Monoclinic W2Sn2Te5Se3 from first principles

W2Sn2Te5Se3 was built from WMoSe4 (Amm2) by replacing 62.5% of the Se by Te in an ordered pattern, then replacing Mo by Sn.

We optimised the atoms and lattice with plane-wave rVV10 in VASP, keeping the symmetry. We then ran the hybrid HSE06 (our DFT code) and PBEsol (GPAW) on the result.

Computing times, on virtual CPUs of a shared AMD EPYC server
Method | k-points | One run
rVV10 (VASP) | 10×6×3 | not given
PBEsol (GPAW) | 10×6×3 | 4.5 min on 4 CPUs
HSE06 (our DFT code) | 10×6×3 | not given
M06-SX (VASP) | 6×3×2 | not given
One run is the wall time to compute the 12-atom cell from scratch, at fixed geometry with those k-points, plus any analysis of its bands, orbitals and charges, which differs between methods.

An atom moved by 1.1 Å as the cell relaxed, so its bonds may not be those that it was built with. A machine-learned potential finds that this structure, once disturbed, distorts and gains at least 25 meV per atom. HSE06 tends to make a metal's bands too wide and its moments too large, so a GGA is often nearer to measurement. The density of states is a broadened average over interpolated bands, and can be 20% or more from the value at the Fermi level itself. The geometry comes from the rVV10 functional, which tends to make lattice constants too large, by up to about 3%.

The crystal is monoclinic, Pm (No. 6), with a = 6.328 Å, b = 3.686 Å, c = 15.036 Å, β = 93.2°. Its sites are Se 1a (0.228, 0, 0.8912), 1a (0.956, 0, 0.6854), 1b (0.394, 1/2, 0.3199); Te 1b (0.722, 1/2, 0.8758), 1a (0.255, 0, 0.1193), 1b (0.755, 1/2, 0.1152), 1b (0.501, 1/2, 0.6014), 1a (0.968, 0, 0.3967); Sn 1a (0.532, 0, 0.4358), 1b (0.049, 1/2, 0.5672); W 1a (0.912, 0, 0.9954), 1b (0.398, 1/2, 0.9967).

Property | Method and value
Formation energy (eV/atom) | rVV10 gives −0.027
Volume per atom (Å³) | rVV10 gives 29.18
Density of states within 0.4 eV of E_F (states/eV per atom) | rVV10 gives 0.40, HSE06 gives 0.28, PBEsol gives 0.36

It has no band gap in rVV10, and the states at the Fermi level are mainly Te p and Se p. It has none in HSE06 either. r2SCAN+rVV10 in our DFT code has no result, as its relaxation didn't settle in 14 steps.